Relaxed structures: Ta2MoCo

In Ta2MoCo, every Co atom was replaced by Ni, Rh or Ir. Each began in the structure of Ta2MoCo, and the atoms and the lattice relaxed within its symmetry.

Ta2MoCo (P4/mmm), relaxed in BEEF-vdW (VASP):
{"group": "P4/mmm", "cell": {"a": 3.195, "c": 6.153}, "sites": [["Co", "1d", 0.5, 0.5, 0.5], ["Mo", "1c", 0.5, 0.5, 0], ["Ta", "2g", 0, 0, 0.2561]]}

Ta2MoCo (P4/mmm), relaxed in r2SCAN+rVV10 (our DFT code):
{"group": "P4/mmm", "cell": {"a": 3.164, "c": 6.093}, "sites": [["Co", "1d", 0.5, 0.5, 0.5], ["Mo", "1c", 0.5, 0.5, 0], ["Ta", "2g", 0, 0, 0.2567]]}

Ta2MoCo (P4/mmm), relaxed in HSE06 (our DFT code):
{"group": "P4/mmm", "cell": {"a": 3.169, "c": 6.105}, "sites": [["Co", "1d", 0.5, 0.5, 0.5], ["Mo", "1c", 0.5, 0.5, 0], ["Ta", "2g", 0, 0, 0.2554]]}

Ta2MoNi (P4/mmm), relaxed in r2SCAN+rVV10 (our DFT code):
{"group": "P4/mmm", "cell": {"a": 3.2, "c": 6.002}, "sites": [["Mo", "1c", 0.5, 0.5, 0], ["Ni", "1d", 0.5, 0.5, 0.5], ["Ta", "2g", 0, 0, 0.2551]]}

Ta2MoRh (P4/mmm), relaxed in PBEsol (our DFT code):
{"group": "P4/mmm", "cell": {"a": 3.2, "c": 6.243}, "sites": [["Mo", "1c", 0.5, 0.5, 0], ["Rh", "1d", 0.5, 0.5, 0.5], ["Ta", "2g", 0, 0, 0.2457]]}

Ta2MoRh (P4/mmm), relaxed in r2SCAN+rVV10 (our DFT code):
{"group": "P4/mmm", "cell": {"a": 3.209, "c": 6.264}, "sites": [["Mo", "1c", 0.5, 0.5, 0], ["Rh", "1d", 0.5, 0.5, 0.5], ["Ta", "2g", 0, 0, 0.2459]]}

Ta2MoRh (P4/mmm), relaxed in HSE06 (our DFT code):
{"group": "P4/mmm", "cell": {"a": 3.209, "c": 6.283}, "sites": [["Mo", "1c", 0.5, 0.5, 0], ["Rh", "1d", 0.5, 0.5, 0.5], ["Ta", "2g", 0, 0, 0.2452]]}

Ta2MoIr (P4/mmm), relaxed in r2SCAN (our DFT code):
{"group": "P4/mmm", "cell": {"a": 3.233, "c": 6.269}, "sites": [["Ir", "1d", 0.5, 0.5, 0.5], ["Mo", "1c", 0.5, 0.5, 0], ["Ta", "2g", 0, 0, 0.2467]]}

Ta2MoIr (P4/mmm), relaxed in PBEsol (our DFT code):
{"group": "P4/mmm", "cell": {"a": 3.216, "c": 6.23}, "sites": [["Ir", "1d", 0.5, 0.5, 0.5], ["Mo", "1c", 0.5, 0.5, 0], ["Ta", "2g", 0, 0, 0.2466]]}

Ta2MoIr (P4/mmm), relaxed in BEEF-vdW (VASP):
{"group": "P4/mmm", "cell": {"a": 3.254, "c": 6.31}, "sites": [["Ir", "1d", 0.5, 0.5, 0.5], ["Mo", "1c", 0.5, 0.5, 0], ["Ta", "2g", 0, 0, 0.2462]]}

Ta2MoIr (P4/mmm), relaxed in r2SCAN+rVV10 (our DFT code):
{"group": "P4/mmm", "cell": {"a": 3.223, "c": 6.253}, "sites": [["Ir", "1d", 0.5, 0.5, 0.5], ["Mo", "1c", 0.5, 0.5, 0], ["Ta", "2g", 0, 0, 0.2467]]}

Ta2MoIr (P4/mmm), relaxed in HSE06 (our DFT code):
{"group": "P4/mmm", "cell": {"a": 3.221, "c": 6.277}, "sites": [["Ir", "1d", 0.5, 0.5, 0.5], ["Mo", "1c", 0.5, 0.5, 0], ["Ta", "2g", 0, 0, 0.2455]]}

Ta2MoIr (P4/mmm), held on the lattice of Ta2MoCo, relaxed in r2SCAN (our DFT code):
{"group": "P4/mmm", "cell": {"a": 3.173, "c": 6.11}, "sites": [["Ir", "1d", 0.5, 0.5, 0.5], ["Mo", "1c", 0.5, 0.5, 0], ["Ta", "2g", 0, 0, 0.2464]]}

Ta2MoIr (P4/mmm), held on the lattice of Ta2MoCo, relaxed in PBEsol (our DFT code):
{"group": "P4/mmm", "cell": {"a": 3.157, "c": 6.065}, "sites": [["Ir", "1d", 0.5, 0.5, 0.5], ["Mo", "1c", 0.5, 0.5, 0], ["Ta", "2g", 0, 0, 0.2465]]}

Ta2MoIr (P4/mmm), held on the lattice of Ta2MoCo, relaxed in r2SCAN+rVV10 (our DFT code):
{"group": "P4/mmm", "cell": {"a": 3.164, "c": 6.093}, "sites": [["Ir", "1d", 0.5, 0.5, 0.5], ["Mo", "1c", 0.5, 0.5, 0], ["Ta", "2g", 0, 0, 0.2464]]}

Ta2MoIr (P4/mmm), held on the lattice of Ta2MoCo, relaxed in HSE06 (our DFT code):
{"group": "P4/mmm", "cell": {"a": 3.169, "c": 6.105}, "sites": [["Ir", "1d", 0.5, 0.5, 0.5], ["Mo", "1c", 0.5, 0.5, 0], ["Ta", "2g", 0, 0, 0.2459]]}
